Computed properties of Cd6Te4SSe (Cm)

This crystal was modelled from Cd6S5Se (Cm; itself made from CdS by substitution) by replacing 80% of the S by Te in an ordered pattern.

The geometry is from PBEsol (VASP, 450 eV cutoff) under symmetry constraints. Single-point runs followed with the hybrid HSE06@PBE (GPAW). Values from the machine-learned potential PET-OMat-S follow a separate relaxation.

Computing times, on virtual CPUs of a shared server
Method | k-points | One run
PBEsol (VASP) | 6×6×3 | not given
HSE06@PBE (GPAW) | 4×4×2 | 10 min on 8 CPUs
PET-OMat-S | n/a | under 1 s on 1 CPU
One run is the wall time to compute the 12-atom cell from scratch, at fixed geometry with those k-points, plus any analysis of its bands, orbitals and charges, which differs between methods.

Spin-orbit coupling is left out of the properties listed below, though the crystal holds Te. The formation energy's elemental references include the S8 molecule.

Method | Band gap (eV) | Formation energy (eV/atom) | Volume per atom (Å³) | Bulk modulus (GPa)
PBEsol | 0.51 | −0.430 | 31.45 | n/a
HSE06@PBE | 1.32 | n/a | n/a | n/a
PET-OMat-S | n/a | −0.503 | 33.37 | 38

In PBEsol the gap is direct; the valence edge is mainly Te p; the conduction edge is mainly Cd s and Te s. Local-orbital vdW-DF in the program SIESTA disagrees on the volume per atom, giving 35.72 Å³.

At 0 K, PET-OMat-S finds no imaginary vibration in a supercell of 48 atoms. Its PBEsol energy of mixing from Cd6S5Se and Cd6Te5Se in the Cm structure is +11 meV/atom.

Monoclinic, Cm (No. 8), with a = 16.549 Å, b = 4.468 Å, c = 10.598 Å, β = 105.6°
S 2a (0.2639, 0, 0.4008)
Te 2a (0.9813, 0, 0.3451), 2a (0.9248, 0, 0.7373), 2a (0.6577, 0, 0.6743), 2a (0.6021, 0, 0.0734)
Se 2a (0.3177, 0, 0.0186)
Cd 2a (0.3769, 0, 0.2769), 2a (0.1196, 0, 0.2365), 2a (0.0542, 0, 0.6158), 2a (0.7775, 0, 0.5291), 2a (0.7304, 0, 0.9447), 2a (0.4399, 0, 0.9016)